Relaxed structures: ScTiCu4GaAl

In ScTiCu4GaAl, every Ga atom was replaced by Si, Zn or Ge. Each began in the structure of ScTiCu4GaAl, and the atoms and the lattice relaxed within its symmetry.

ScTiCu4GaAl (P4/mmm), relaxed in AM05 (VASP):
{"group": "P4/mmm", "cell": {"a": 4.26, "c": 6.044}, "sites": [["Al", "1b", 0, 0, 0.5], ["Cu", "4i", 0, 0.5, 0.2623], ["Ga", "1c", 0.5, 0.5, 0], ["Sc", "1a", 0, 0, 0], ["Ti", "1d", 0.5, 0.5, 0.5]]}

ScTiCu4GaAl (P4/mmm), relaxed in rMS-RPBEl (VASP):
{"group": "P4/mmm", "cell": {"a": 4.288, "c": 6.119}, "sites": [["Al", "1b", 0, 0, 0.5], ["Cu", "4i", 0, 0.5, 0.265], ["Ga", "1c", 0.5, 0.5, 0], ["Sc", "1a", 0, 0, 0], ["Ti", "1d", 0.5, 0.5, 0.5]]}

ScTiCu4GaAl (P4/mmm), relaxed in LAK (VASP):
{"group": "P4/mmm", "cell": {"a": 4.325, "c": 6.185}, "sites": [["Al", "1b", 0, 0, 0.5], ["Cu", "4i", 0, 0.5, 0.2619], ["Ga", "1c", 0.5, 0.5, 0], ["Sc", "1a", 0, 0, 0], ["Ti", "1d", 0.5, 0.5, 0.5]]}

ScTiCu4SiAl (P4/mmm), relaxed in PBEsol (our DFT code):
{"group": "P4/mmm", "cell": {"a": 4.201, "c": 6.078}, "sites": [["Al", "1b", 0, 0, 0.5], ["Cu", "4i", 0, 0.5, 0.254], ["Sc", "1a", 0, 0, 0], ["Si", "1c", 0.5, 0.5, 0], ["Ti", "1d", 0.5, 0.5, 0.5]]}

ScTiCu4SiAl (P4/mmm), relaxed in AM05 (VASP):
{"group": "P4/mmm", "cell": {"a": 4.203, "c": 6.076}, "sites": [["Al", "1b", 0, 0, 0.5], ["Cu", "4i", 0, 0.5, 0.2537], ["Sc", "1a", 0, 0, 0], ["Si", "1c", 0.5, 0.5, 0], ["Ti", "1d", 0.5, 0.5, 0.5]]}

ScTiCu4SiAl (P4/mmm), relaxed in rMS-RPBEl (VASP):
{"group": "P4/mmm", "cell": {"a": 4.239, "c": 6.127}, "sites": [["Al", "1b", 0, 0, 0.5], ["Cu", "4i", 0, 0.5, 0.2555], ["Sc", "1a", 0, 0, 0], ["Si", "1c", 0.5, 0.5, 0], ["Ti", "1d", 0.5, 0.5, 0.5]]}

ScTiCu4SiAl (P4/mmm), relaxed in LAK (VASP):
{"group": "P4/mmm", "cell": {"a": 4.262, "c": 6.182}, "sites": [["Al", "1b", 0, 0, 0.5], ["Cu", "4i", 0, 0.5, 0.255], ["Sc", "1a", 0, 0, 0], ["Si", "1c", 0.5, 0.5, 0], ["Ti", "1d", 0.5, 0.5, 0.5]]}

ScTiCu4ZnAl (P4/mmm), relaxed in PBEsol (our DFT code):
{"group": "P4/mmm", "cell": {"a": 4.222, "c": 6.116}, "sites": [["Al", "1b", 0, 0, 0.5], ["Cu", "4i", 0, 0.5, 0.2638], ["Sc", "1a", 0, 0, 0], ["Ti", "1d", 0.5, 0.5, 0.5], ["Zn", "1c", 0.5, 0.5, 0]]}

ScTiCu4ZnAl (P4/mmm), relaxed in AM05 (VASP):
{"group": "P4/mmm", "cell": {"a": 4.227, "c": 6.121}, "sites": [["Al", "1b", 0, 0, 0.5], ["Cu", "4i", 0, 0.5, 0.2637], ["Sc", "1a", 0, 0, 0], ["Ti", "1d", 0.5, 0.5, 0.5], ["Zn", "1c", 0.5, 0.5, 0]]}

ScTiCu4ZnAl (P4/mmm), relaxed in rMS-RPBEl (VASP):
{"group": "P4/mmm", "cell": {"a": 4.269, "c": 6.158}, "sites": [["Al", "1b", 0, 0, 0.5], ["Cu", "4i", 0, 0.5, 0.2662], ["Sc", "1a", 0, 0, 0], ["Ti", "1d", 0.5, 0.5, 0.5], ["Zn", "1c", 0.5, 0.5, 0]]}

ScTiCu4ZnAl (P4/mmm), relaxed in LAK (VASP):
{"group": "P4/mmm", "cell": {"a": 4.309, "c": 6.244}, "sites": [["Al", "1b", 0, 0, 0.5], ["Cu", "4i", 0, 0.5, 0.27], ["Sc", "1a", 0, 0, 0], ["Ti", "1d", 0.5, 0.5, 0.5], ["Zn", "1c", 0.5, 0.5, 0]]}

ScTiCu4GeAl (P4/mmm), relaxed in PBEsol (our DFT code):
{"group": "P4/mmm", "cell": {"a": 4.222, "c": 6.156}, "sites": [["Al", "1b", 0, 0, 0.5], ["Cu", "4i", 0, 0.5, 0.2629], ["Ge", "1c", 0.5, 0.5, 0], ["Sc", "1a", 0, 0, 0], ["Ti", "1d", 0.5, 0.5, 0.5]]}

ScTiCu4GeAl (P4/mmm), relaxed in AM05 (VASP):
{"group": "P4/mmm", "cell": {"a": 4.226, "c": 6.154}, "sites": [["Al", "1b", 0, 0, 0.5], ["Cu", "4i", 0, 0.5, 0.2625], ["Ge", "1c", 0.5, 0.5, 0], ["Sc", "1a", 0, 0, 0], ["Ti", "1d", 0.5, 0.5, 0.5]]}

ScTiCu4GeAl (P4/mmm), relaxed in rMS-RPBEl (VASP):
{"group": "P4/mmm", "cell": {"a": 4.266, "c": 6.188}, "sites": [["Al", "1b", 0, 0, 0.5], ["Cu", "4i", 0, 0.5, 0.2641], ["Ge", "1c", 0.5, 0.5, 0], ["Sc", "1a", 0, 0, 0], ["Ti", "1d", 0.5, 0.5, 0.5]]}
